Relaxed structures: ScRhGa5

In ScRhGa5, every Rh atom was replaced by Fe, Ru, Pd or Ir. Each began in the structure of ScRhGa5, and the atoms and the lattice relaxed within its symmetry.

ScRhGa5 (P4/mmm), relaxed in WC (GPAW):
{"group": "P4/mmm", "cell": {"a": 4.194, "c": 6.647}, "sites": [["Ga", "1c", 0.5, 0.5, 0], ["Ga", "4i", 0, 0.5, 0.2932], ["Rh", "1b", 0, 0, 0.5], ["Sc", "1a", 0, 0, 0]]}

ScRhGa5 (P4/mmm), relaxed in MS1 (VASP):
{"group": "P4/mmm", "cell": {"a": 4.215, "c": 6.614}, "sites": [["Ga", "1c", 0.5, 0.5, 0], ["Ga", "4i", 0, 0.5, 0.2949], ["Rh", "1b", 0, 0, 0.5], ["Sc", "1a", 0, 0, 0]]}

ScRhGa5 (P4/mmm), relaxed in HISS (our DFT code):
{"group": "P4/mmm", "cell": {"a": 4.187, "c": 6.639}, "sites": [["Ga", "1c", 0.5, 0.5, 0], ["Ga", "4i", 0, 0.5, 0.2955], ["Rh", "1b", 0, 0, 0.5], ["Sc", "1a", 0, 0, 0]]}

ScRhGa5 (P4/mmm), relaxed in BLYP (SIESTA):
{"group": "P4/mmm", "cell": {"a": 4.388, "c": 6.785}, "sites": [["Ga", "1c", 0.5, 0.5, 0], ["Ga", "4i", 0, 0.5, 0.2934], ["Rh", "1b", 0, 0, 0.5], ["Sc", "1a", 0, 0, 0]]}

ScFeGa5 (P4/mmm), relaxed in r2SCAN (our DFT code):
{"group": "P4/mmm", "cell": {"a": 4.109, "c": 6.58}, "sites": [["Fe", "1b", 0, 0, 0.5], ["Ga", "1c", 0.5, 0.5, 0], ["Ga", "4i", 0, 0.5, 0.3056], ["Sc", "1a", 0, 0, 0]]}

ScFeGa5 (P4/mmm), relaxed in PBEsol (our DFT code):
{"group": "P4/mmm", "cell": {"a": 4.079, "c": 6.58}, "sites": [["Fe", "1b", 0, 0, 0.5], ["Ga", "1c", 0.5, 0.5, 0], ["Ga", "4i", 0, 0.5, 0.3041], ["Sc", "1a", 0, 0, 0]]}

ScFeGa5 (P4/mmm), relaxed in WC (GPAW):
{"group": "P4/mmm", "cell": {"a": 4.098, "c": 6.604}, "sites": [["Fe", "1b", 0, 0, 0.5], ["Ga", "1c", 0.5, 0.5, 0], ["Ga", "4i", 0, 0.5, 0.3037], ["Sc", "1a", 0, 0, 0]]}

ScFeGa5 (P4/mmm), relaxed in MS1 (VASP):
{"group": "P4/mmm", "cell": {"a": 4.116, "c": 6.548}, "sites": [["Fe", "1b", 0, 0, 0.5], ["Ga", "1c", 0.5, 0.5, 0], ["Ga", "4i", 0, 0.5, 0.3055], ["Sc", "1a", 0, 0, 0]]}

ScFeGa5 (P4/mmm), relaxed in HSE06 (our DFT code):
{"group": "P4/mmm", "cell": {"a": 4.097, "c": 6.647}, "sites": [["Fe", "1b", 0, 0, 0.5], ["Ga", "1c", 0.5, 0.5, 0], ["Ga", "4i", 0, 0.5, 0.3068], ["Sc", "1a", 0, 0, 0]]}

ScFeGa5 (P4/mmm), relaxed in HISS (our DFT code):
{"group": "P4/mmm", "cell": {"a": 4.085, "c": 6.575}, "sites": [["Fe", "1b", 0, 0, 0.5], ["Ga", "1c", 0.5, 0.5, 0], ["Ga", "4i", 0, 0.5, 0.3061], ["Sc", "1a", 0, 0, 0]]}

ScRuGa5 (P4/mmm), relaxed in WC (GPAW):
{"group": "P4/mmm", "cell": {"a": 4.192, "c": 6.67}, "sites": [["Ga", "1c", 0.5, 0.5, 0], ["Ga", "4i", 0, 0.5, 0.2951], ["Ru", "1b", 0, 0, 0.5], ["Sc", "1a", 0, 0, 0]]}

ScRuGa5 (P4/mmm), relaxed in MS1 (VASP):
{"group": "P4/mmm", "cell": {"a": 4.219, "c": 6.644}, "sites": [["Ga", "1c", 0.5, 0.5, 0], ["Ga", "4i", 0, 0.5, 0.2965], ["Ru", "1b", 0, 0, 0.5], ["Sc", "1a", 0, 0, 0]]}

ScRuGa5 (P4/mmm), relaxed in HISS (our DFT code):
{"group": "P4/mmm", "cell": {"a": 4.201, "c": 6.632}, "sites": [["Ga", "1c", 0.5, 0.5, 0], ["Ga", "4i", 0, 0.5, 0.2987], ["Ru", "1b", 0, 0, 0.5], ["Sc", "1a", 0, 0, 0]]}

ScPdGa5 (P4/mmm), relaxed in WC (GPAW):
{"group": "P4/mmm", "cell": {"a": 4.252, "c": 6.6}, "sites": [["Ga", "1c", 0.5, 0.5, 0], ["Ga", "4i", 0, 0.5, 0.2871], ["Pd", "1b", 0, 0, 0.5], ["Sc", "1a", 0, 0, 0]]}

ScPdGa5 (P4/mmm), relaxed in HISS (our DFT code):
{"group": "P4/mmm", "cell": {"a": 4.261, "c": 6.586}, "sites": [["Ga", "1c", 0.5, 0.5, 0], ["Ga", "4i", 0, 0.5, 0.2887], ["Pd", "1b", 0, 0, 0.5], ["Sc", "1a", 0, 0, 0]]}

ScIrGa5 (P4/mmm), relaxed in PBEsol (our DFT code):
{"group": "P4/mmm", "cell": {"a": 4.219, "c": 6.593}, "sites": [["Ga", "1c", 0.5, 0.5, 0], ["Ga", "4i", 0, 0.5, 0.2927], ["Ir", "1b", 0, 0, 0.5], ["Sc", "1a", 0, 0, 0]]}

ScIrGa5 (P4/mmm), relaxed in WC (GPAW):
{"group": "P4/mmm", "cell": {"a": 4.234, "c": 6.616}, "sites": [["Ga", "1c", 0.5, 0.5, 0], ["Ga", "4i", 0, 0.5, 0.2924], ["Ir", "1b", 0, 0, 0.5], ["Sc", "1a", 0, 0, 0]]}

ScIrGa5 (P4/mmm), relaxed in MS1 (VASP):
{"group": "P4/mmm", "cell": {"a": 4.243, "c": 6.597}, "sites": [["Ga", "1c", 0.5, 0.5, 0], ["Ga", "4i", 0, 0.5, 0.2956], ["Ir", "1b", 0, 0, 0.5], ["Sc", "1a", 0, 0, 0]]}

ScIrGa5 (P4/mmm), relaxed in HSE06 (our DFT code):
{"group": "P4/mmm", "cell": {"a": 4.243, "c": 6.649}, "sites": [["Ga", "1c", 0.5, 0.5, 0], ["Ga", "4i", 0, 0.5, 0.2946], ["Ir", "1b", 0, 0, 0.5], ["Sc", "1a", 0, 0, 0]]}

ScIrGa5 (P4/mmm), relaxed in HISS (our DFT code):
{"group": "P4/mmm", "cell": {"a": 4.221, "c": 6.617}, "sites": [["Ga", "1c", 0.5, 0.5, 0], ["Ga", "4i", 0, 0.5, 0.2952], ["Ir", "1b", 0, 0, 0.5], ["Sc", "1a", 0, 0, 0]]}

ScIrGa5 (P4/mmm), relaxed in BLYP (SIESTA):
{"group": "P4/mmm", "cell": {"a": 4.414, "c": 6.745}, "sites": [["Ga", "1c", 0.5, 0.5, 0], ["Ga", "4i", 0, 0.5, 0.2931], ["Ir", "1b", 0, 0, 0.5], ["Sc", "1a", 0, 0, 0]]}
